Relaxed structures: NbMo2ReS8

Biaxial strain was applied to NbMo2ReS8 in the (0001) plane. Positive strain is tensile. The atoms and the rest of the lattice relaxed, so that the only stress is the imposed one.

NbMo2ReS8 (P-6m2), -0.5% biaxial strain in the (0001) plane, spin-polarized, relaxed in PBE+D3(BJ) (VASP):
{"group": "P-6m2", "cell": {"a": 3.187, "c": 23.76}, "sites": [["Mo", "2h", "1/3", "2/3", 0.2518], ["Nb", "1e", "2/3", "1/3", 0], ["Re", "1f", "2/3", "1/3", 0.5], ["S", "2h", "1/3", "2/3", 0.0675], ["S", "2h", "1/3", "2/3", 0.4361], ["S", "2i", "2/3", "1/3", 0.1863], ["S", "2i", "2/3", "1/3", 0.317]]}

NbMo2ReS8 (P-6m2), -1% biaxial strain in the (0001) plane, spin-polarized, relaxed in PBE+D3(BJ) (VASP):
{"group": "P-6m2", "cell": {"a": 3.171, "c": 23.802}, "sites": [["Mo", "2h", "1/3", "2/3", 0.2517], ["Nb", "1e", "2/3", "1/3", 0], ["Re", "1f", "2/3", "1/3", 0.5], ["S", "2h", "1/3", "2/3", 0.0676], ["S", "2h", "1/3", "2/3", 0.4356], ["S", "2i", "2/3", "1/3", 0.1861], ["S", "2i", "2/3", "1/3", 0.317]]}

NbMo2ReS8 (P-6m2), -1.5% biaxial strain in the (0001) plane, spin-polarized, relaxed in PBE+D3(BJ) (VASP):
{"group": "P-6m2", "cell": {"a": 3.155, "c": 23.851}, "sites": [["Mo", "2h", "1/3", "2/3", 0.2515], ["Nb", "1e", "2/3", "1/3", 0], ["Re", "1f", "2/3", "1/3", 0.5], ["S", "2h", "1/3", "2/3", 0.0677], ["S", "2h", "1/3", "2/3", 0.4351], ["S", "2i", "2/3", "1/3", 0.1858], ["S", "2i", "2/3", "1/3", 0.3169]]}

NbMo2ReS8 (P-6m2), -1.5% biaxial strain in the (0001) plane, other dimensions held, spin-polarized, relaxed in PBE+D3(BJ) (VASP):
{"group": "P-6m2", "cell": {"a": 3.155, "c": 23.724}, "sites": [["Mo", "2h", "1/3", "2/3", 0.2516], ["Nb", "1e", "2/3", "1/3", 0], ["Re", "1f", "2/3", "1/3", 0.5], ["S", "2h", "1/3", "2/3", 0.068], ["S", "2h", "1/3", "2/3", 0.4348], ["S", "2i", "2/3", "1/3", 0.1856], ["S", "2i", "2/3", "1/3", 0.3173]]}
